Relaxed structures: Nb2Cr3Co

One point defect at a time was put into Nb2Cr3Co: Cr-on-Co antisite; Nb vacancy; Co-on-Nb antisite. The perfect cell has 24 atoms. Its lattice was held, and the atoms relaxed.

A neutral Cr-on-Co antisite in Nb2Cr3Co (R-3m), 24-atom cell, relaxed in PBEsol:
{"group": "R-3m", "cell": {"a": 9.445, "c": 12.251}, "sites": [["Co", "9e", 0, 0.5, 0], ["Cr", "3a", 0, 0, 0], ["Cr", "18g", 0, 0.2487, 0.5], ["Cr", "18h", 0.0838, 0.1676, 0.167], ["Nb", "6c", 0, 0, 0.3745], ["Nb", "18h", 0.0002, 0.5001, 0.3757]]}

A neutral Cr-on-Co antisite in Nb2Cr3Co (R-3m), 24-atom cell, relaxed in r2SCAN:
{"group": "R-3m", "cell": {"a": 9.499, "c": 12.331}, "sites": [["Co", "9e", 0, 0.5, 0], ["Cr", "3a", 0, 0, 0], ["Cr", "18g", 0, 0.2488, 0.5], ["Cr", "18h", 0.084, 0.1679, 0.1669], ["Nb", "6c", 0, 0, 0.3748], ["Nb", "18h", 0.0001, 0.5001, 0.3759]]}

A neutral Nb vacancy in Nb2Cr3Co (R-3m), 24-atom cell, relaxed in PBEsol:
{"group": "R3m", "cell": {"a": 9.445, "c": 12.251}, "sites": [["Co", "3a", 0, 0, 0], ["Co", "9b", 0.0016, 0.5008, 0.0002], ["Cr", "9b", 0.0819, 0.1638, 0.1648], ["Cr", "9b", 0.1703, 0.0851, 0.8338], ["Cr", "18c", 0.0873, 0.4176, 0.1687], ["Nb", "3a", 0, 0, 0.3733], ["Nb", "9b", 0.0064, 0.5032, 0.6262], ["Nb", "9b", 0.0218, 0.5109, 0.3718]]}

A neutral Nb vacancy in Nb2Cr3Co (R-3m), 24-atom cell, relaxed in r2SCAN:
{"group": "R3m", "cell": {"a": 9.499, "c": 12.331}, "sites": [["Co", "3a", 0, 0, 0.9999], ["Co", "9b", 0.0011, 0.5006, 0.0001], ["Cr", "9b", 0.0815, 0.163, 0.1649], ["Cr", "9b", 0.171, 0.0855, 0.834], ["Cr", "18c", 0.0879, 0.4175, 0.1685], ["Nb", "3a", 0, 0, 0.3725], ["Nb", "9b", 0.0081, 0.504, 0.6263], ["Nb", "9b", 0.0246, 0.5123, 0.3721]]}

A neutral Co-on-Nb antisite in Nb2Cr3Co (R-3m), 24-atom cell, spin-polarized, relaxed in PBEsol:
{"group": "R3m", "cell": {"a": 9.445, "c": 12.251}, "sites": [["Co", "3a", 0, 0, 0.0003], ["Co", "3a", 0, 0, 0.6154], ["Co", "9b", 0.1687, 0.3374, 0.3347], ["Cr", "9b", 0.0833, 0.1667, 0.1653], ["Cr", "9b", 0.1684, 0.0842, 0.8324], ["Cr", "18c", 0.0869, 0.4193, 0.1694], ["Nb", "3a", 0, 0, 0.3762], ["Nb", "9b", 0.0035, 0.5017, 0.6243], ["Nb", "9b", 0.0132, 0.5066, 0.3739]]}

A neutral Co-on-Nb antisite in Nb2Cr3Co (R-3m), 24-atom cell, spin-polarized, relaxed in r2SCAN (doubtful):
{"group": "R3m", "cell": {"a": 9.499, "c": 12.331}, "sites": [["Co", "3a", 0, 0, 0.6228], ["Co", "3a", 0, 0, 0.9996], ["Co", "9b", 0.1671, 0.3342, 0.3336], ["Cr", "9b", 0.0838, 0.1676, 0.1661], ["Cr", "9b", 0.1687, 0.0843, 0.8321], ["Cr", "18c", 0.0001, 0.2477, 0.5017], ["Nb", "3a", 0, 0, 0.3788], ["Nb", "9b", 0.0016, 0.5008, 0.6241], ["Nb", "9b", 0.0122, 0.5061, 0.3736]]}
